Crystal record: Tl2MnCoBr6 (P-3m1)

This crystal was built from Tl2MnCoI6 (P-3m1; itself made from TlCoCl3 by substitution) by replacing I by Br.

PBE: plane-wave DFT (VASP), gave the structure
PET-OMat-S: machine-learned potential, relaxed for itself

Computing times, on virtual CPUs of a shared server
Method | k-points | One run
PBE (VASP) | 4×4×5 | 2.9 min on 4 CPUs
PET-OMat-S | n/a | under 1 s on 1 CPU
One run is the wall time to compute the 10-atom cell from scratch, at fixed geometry with those k-points, plus any analysis of its bands, orbitals and charges, which differs between methods.

A machine-learned potential finds that this structure, once disturbed, distorts and gains at least 10 meV per atom. The density of states is a broadened average over interpolated bands, and can be 20% or more from the value at the Fermi level itself. PBE often misses the gap of magnetic compounds like this one. The formation energy's elemental references include the Br2 molecule and antiferromagnetic fcc Mn. The spins were started parallel, and another order may lie lower.

data_Tl2MnCoBr6
_symmetry_space_group_name_H-M 'P-3m1'
_symmetry_Int_Tables_number 164
_cell_length_a 7.459
_cell_length_b 7.459
_cell_length_c 6.332
_cell_angle_alpha 90
_cell_angle_beta 90
_cell_angle_gamma 120
loop_
_atom_site_label
_atom_site_fract_x
_atom_site_fract_y
_atom_site_fract_z
Mn1 0 0 0
Co1 0 0 0.5
Br1 0.3248 0.1624 0.2584
Tl1 0.3333 0.6667 0.3119

Property | Method and value
Formation energy (eV/atom) | PBE gives −0.739, PET-OMat-S gives −0.809
Spin moment per atom (μB) | PBE gives 0.78
Volume per atom (Å³) | PBE gives 30.51, PET-OMat-S gives 30.71
Density of states at E_F (states/eV per atom) | PBE gives 0.71

It has no band gap in PBE, and the states at the Fermi level are mainly Co d.

At 0 K, PET-OMat-S finds it unstable, with imaginary vibration at the zone centre (down to 30i cm⁻¹).